Crystal record: RuIrNi2Cu8 (I4/mmm)

This crystal was modelled from RhNiCu4 (P4/mmm) by replacing 50% of the Rh by Ru in an ordered pattern, then replacing Rh by Ir.

r2SCAN: meta-GGA DFT (our DFT code), gave the structure
HSE06: hybrid DFT (our DFT code), relaxed for itself
PBEsol: plane-wave DFT (our DFT code), relaxed for itself
MACE-MPA-0: machine-learned potential, relaxed for itself

Computing times, on virtual CPUs of a shared AMD EPYC server
Method | k-points | One run
r2SCAN (our DFT code) | 8×8×8 | 1.8 min on 1 CPU
PBEsol (our DFT code) | 8×8×8 | 75 s on 1 CPU
r2SCAN (our DFT code, second run) | 8×8×8 | 63 s on 1 CPU
HLE17 (VASP) | 8×8×8 | not given
HSE06 (our DFT code) | 8×8×8 | 44 s on 16 CPUs
MACE-MPA-0 | n/a | under 1 s on 1 CPU
PBEsol+DMFT (w2dynamics) | 10×10×10 | not given
One run is the wall time to compute the 12-atom cell from scratch, at fixed geometry with those k-points, plus any analysis of its bands, orbitals and charges, which differs between methods. DMFT's k-points and times are for primitive cells, which can have fewer atoms, and one run covers its bands and all the iterations of its loop.

The properties listed below are for a state with no moment on Ni. HSE06 tends to make a metal's bands too wide and its moments too large, so a GGA is often nearer to measurement. The density of states is a broadened average over interpolated bands, and can be 20% or more from the value at the Fermi level itself.

Formation energy (eV/atom): r2SCAN gives 0.120, HSE06 gives 0.170, PBEsol gives 0.114, MACE-MPA-0 gives 0.111
Volume per atom (Å³): r2SCAN gives 11.76, HSE06 gives 12.02, PBEsol gives 11.64, MACE-MPA-0 gives 12.24
Bulk modulus (GPa): r2SCAN gives 199, PBEsol gives 205, MACE-MPA-0 gives 160
Density of states within 0.4 eV of E_F (states/eV per atom): r2SCAN gives 0.80, HSE06 gives 0.47, PBEsol gives 0.86
Shear modulus (GPa): r2SCAN gives 66, PBEsol gives 70, MACE-MPA-0 gives 58
Debye temperature from elasticity (K): r2SCAN gives 363, PBEsol gives 373, MACE-MPA-0 gives 341
Highest phonon at Γ (cm⁻¹): PBEsol gives 276, MACE-MPA-0 gives 245

It has no band gap in r2SCAN. It has none in HSE06 either. Dynamical mean-field theory (PBEsol+DMFT in w2dynamics; U = 8.5 eV and J = 0.93 eV on Ni d; U = 4.7 eV and J = 0.62 eV on Ru d) describes the paramagnet at 600 K. Such results depend on U and J. The paramagnet is a Fermi liquid. It has a mass enhancement of 1.3 and no large unscreened d moment.

At 0 K, PBEsol finds no imaginary vibration at the zone centre. In r2SCAN it is unstable against its elements.

Tetragonal, I4/mmm (No. 139), with a = 3.620 Å, c = 21.544 Å
Ni 4d (0, 1/2, 1/4)
Cu 8g (0, 1/2, 0.0900), 4e (0, 0, 0.3279), 4e (0, 0, 0.1721)
Ru 2b (0, 0, 1/2)
Ir 2a (0, 0, 0)